Relaxed structures: NiCu

In NiCu, every Ni atom was replaced by Ti, Co, Ru or Rh. Each began in the structure of NiCu, and the atoms and the lattice relaxed within its symmetry.

RuCu (Pm-3m), unstable to distortion according to a learned potential, relaxed in PBEsol (VASP):
{"group": "Pm-3m", "cell": {"a": 2.916}, "sites": [["Cu", "1a", 0, 0, 0], ["Ru", "1b", 0.5, 0.5, 0.5]]}

RhCu (Pm-3m), spin-polarized, unstable to distortion according to a learned potential, relaxed in PBEsol (VASP):
{"group": "Pm-3m", "cell": {"a": 2.931}, "sites": [["Cu", "1a", 0, 0, 0], ["Rh", "1b", 0.5, 0.5, 0.5]]}

RuCu (Pm-3m), held on the lattice of NiCu, relaxed in PBEsol (VASP):
{"group": "Pm-3m", "cell": {"a": 2.789}, "sites": [["Cu", "1a", 0, 0, 0], ["Ru", "1b", 0.5, 0.5, 0.5]]}
